Relaxed structures: HfZrN2

In HfZrN2, every Zr atom was replaced by Ti, V or Ta. Each began in the structure of HfZrN2, and the atoms and the lattice relaxed within its symmetry.

HfZrN2 (I41/amd), relaxed in r2SCAN (our DFT code):
{"group": "I4_1/amd", "origin": 2, "cell": {"a": 4.555, "c": 9.12}, "sites": [["Hf", "4b", 0, 0.25, 0.375], ["N", "8e", 0, 0.25, 0.1291], ["Zr", "4a", 0, 0.25, 0.875]]}

HfZrN2 (I41/amd), relaxed in SOGGA (VASP):
{"group": "I4_1/amd", "origin": 2, "cell": {"a": 4.511, "c": 9.034}, "sites": [["Hf", "4b", 0, 0.25, 0.375], ["N", "8e", 0, 0.25, 0.1288], ["Zr", "4a", 0, 0.25, 0.875]]}

HfZrN2 (I41/amd), relaxed in r2SCAN+rVV10 (our DFT code):
{"group": "I4_1/amd", "origin": 2, "cell": {"a": 4.545, "c": 9.1}, "sites": [["Hf", "4b", 0, 0.25, 0.375], ["N", "8e", 0, 0.25, 0.129], ["Zr", "4a", 0, 0.25, 0.875]]}

HfZrN2 (I41/amd), relaxed in HSE06 (our DFT code):
{"group": "I4_1/amd", "origin": 2, "cell": {"a": 4.545, "c": 9.08}, "sites": [["Hf", "4b", 0, 0.25, 0.375], ["N", "8e", 0, 0.25, 0.129], ["Zr", "4a", 0, 0.25, 0.875]]}

HfZrN2 (I41/amd), relaxed in AM05 (SIESTA):
{"group": "I4_1/amd", "origin": 2, "cell": {"a": 4.528, "c": 9.066}, "sites": [["Hf", "4b", 0, 0.25, 0.375], ["N", "8e", 0, 0.25, 0.1286], ["Zr", "4a", 0, 0.25, 0.875]]}

HfTiN2 (I41/amd), relaxed in SOGGA (VASP):
{"group": "I4_1/amd", "origin": 2, "cell": {"a": 4.363, "c": 8.709}, "sites": [["Hf", "4b", 0, 0.25, 0.375], ["N", "8e", 0, 0.25, 0.1225], ["Ti", "4a", 0, 0.25, 0.875]]}

HfTiN2 (I41/amd), relaxed in r2SCAN+rVV10 (our DFT code):
{"group": "I4_1/amd", "origin": 2, "cell": {"a": 4.393, "c": 8.773}, "sites": [["Hf", "4b", 0, 0.25, 0.375], ["N", "8e", 0, 0.25, 0.123], ["Ti", "4a", 0, 0.25, 0.875]]}

HfTiN2 (I41/amd), relaxed in HSE06 (our DFT code):
{"group": "I4_1/amd", "origin": 2, "cell": {"a": 4.395, "c": 8.745}, "sites": [["Hf", "4b", 0, 0.25, 0.375], ["N", "8e", 0, 0.25, 0.123], ["Ti", "4a", 0, 0.25, 0.875]]}

HfTiN2 (I41/amd), relaxed in AM05 (SIESTA):
{"group": "I4_1/amd", "origin": 2, "cell": {"a": 4.376, "c": 8.734}, "sites": [["Hf", "4b", 0, 0.25, 0.375], ["N", "8e", 0, 0.25, 0.1223], ["Ti", "4a", 0, 0.25, 0.875]]}

HfVN2 (I41/amd), spin-polarized, not the ground state, unstable to distortion according to a learned potential, relaxed in PBEsol (our DFT code):
{"group": "I4_1/amd", "origin": 2, "cell": {"a": 4.35, "c": 8.576}, "sites": [["Hf", "4b", 0, 0.25, 0.375], ["N", "8e", 0, 0.25, 0.1196], ["V", "4a", 0, 0.25, 0.875]]}

HfVN2 (I41/amd), spin-polarized, not the ground state, unstable to distortion according to a learned potential, relaxed in SOGGA (VASP):
{"group": "I4_1/amd", "origin": 2, "cell": {"a": 4.332, "c": 8.543}, "sites": [["Hf", "4b", 0, 0.25, 0.375], ["N", "8e", 0, 0.25, 0.1199], ["V", "4a", 0, 0.25, 0.875]]}

HfVN2 (I41/amd), spin-polarized, not the ground state, unstable to distortion according to a learned potential, relaxed in r2SCAN+rVV10 (our DFT code):
{"group": "I4_1/amd", "origin": 2, "cell": {"a": 4.403, "c": 8.732}, "sites": [["Hf", "4b", 0, 0.25, 0.375], ["N", "8e", 0, 0.25, 0.123], ["V", "4a", 0, 0.25, 0.875]]}

HfTaN2 (I41/amd), unstable to distortion according to a learned potential, relaxed in r2SCAN (our DFT code):
{"group": "I4_1/amd", "origin": 2, "cell": {"a": 4.46, "c": 8.906}, "sites": [["Hf", "4b", 0, 0.25, 0.375], ["N", "8e", 0, 0.25, 0.1246], ["Ta", "4a", 0, 0.25, 0.875]]}

HfTaN2 (I41/amd), unstable to distortion according to a learned potential, relaxed in PBEsol (our DFT code):
{"group": "I4_1/amd", "origin": 2, "cell": {"a": 4.437, "c": 8.861}, "sites": [["Hf", "4b", 0, 0.25, 0.375], ["N", "8e", 0, 0.25, 0.1239], ["Ta", "4a", 0, 0.25, 0.875]]}

HfTaN2 (I41/amd), unstable to distortion according to a learned potential, relaxed in SOGGA (VASP):
{"group": "I4_1/amd", "origin": 2, "cell": {"a": 4.423, "c": 8.833}, "sites": [["Hf", "4b", 0, 0.25, 0.375], ["N", "8e", 0, 0.25, 0.1244], ["Ta", "4a", 0, 0.25, 0.875]]}

HfTaN2 (I41/amd), unstable to distortion according to a learned potential, relaxed in r2SCAN+rVV10 (our DFT code):
{"group": "I4_1/amd", "origin": 2, "cell": {"a": 4.45, "c": 8.886}, "sites": [["Hf", "4b", 0, 0.25, 0.375], ["N", "8e", 0, 0.25, 0.1245], ["Ta", "4a", 0, 0.25, 0.875]]}

HfTaN2 (I41/amd), unstable to distortion according to a learned potential, relaxed in HSE06 (our DFT code):
{"group": "I4_1/amd", "origin": 2, "cell": {"a": 4.449, "c": 8.887}, "sites": [["Hf", "4b", 0, 0.25, 0.375], ["N", "8e", 0, 0.25, 0.1244], ["Ta", "4a", 0, 0.25, 0.875]]}

HfTiN2 (I41/amd), held on the lattice of HfZrN2, relaxed in r2SCAN (our DFT code):
{"group": "I4_1/amd", "origin": 2, "cell": {"a": 4.555, "c": 9.121}, "sites": [["Hf", "4b", 0, 0.25, 0.375], ["N", "8e", 0, 0.25, 0.1264], ["Ti", "4a", 0, 0.25, 0.875]]}

HfTiN2 (I41/amd), held on the lattice of HfZrN2, relaxed in PBEsol (our DFT code):
{"group": "I4_1/amd", "origin": 2, "cell": {"a": 4.526, "c": 9.063}, "sites": [["Hf", "4b", 0, 0.25, 0.375], ["N", "8e", 0, 0.25, 0.1247], ["Ti", "4a", 0, 0.25, 0.875]]}

HfTiN2 (I41/amd), held on the lattice of HfZrN2, relaxed in SOGGA (VASP):
{"group": "I4_1/amd", "origin": 2, "cell": {"a": 4.511, "c": 9.034}, "sites": [["Hf", "4b", 0, 0.25, 0.375], ["N", "8e", 0, 0.25, 0.1252], ["Ti", "4a", 0, 0.25, 0.875]]}

HfTiN2 (I41/amd), held on the lattice of HfZrN2, relaxed in r2SCAN+rVV10 (our DFT code):
{"group": "I4_1/amd", "origin": 2, "cell": {"a": 4.545, "c": 9.099}, "sites": [["Hf", "4b", 0, 0.25, 0.375], ["N", "8e", 0, 0.25, 0.1261], ["Ti", "4a", 0, 0.25, 0.875]]}

HfTiN2 (I41/amd), held on the lattice of HfZrN2, relaxed in HSE06 (our DFT code):
{"group": "I4_1/amd", "origin": 2, "cell": {"a": 4.545, "c": 9.079}, "sites": [["Hf", "4b", 0, 0.25, 0.375], ["N", "8e", 0, 0.25, 0.1263], ["Ti", "4a", 0, 0.25, 0.875]]}
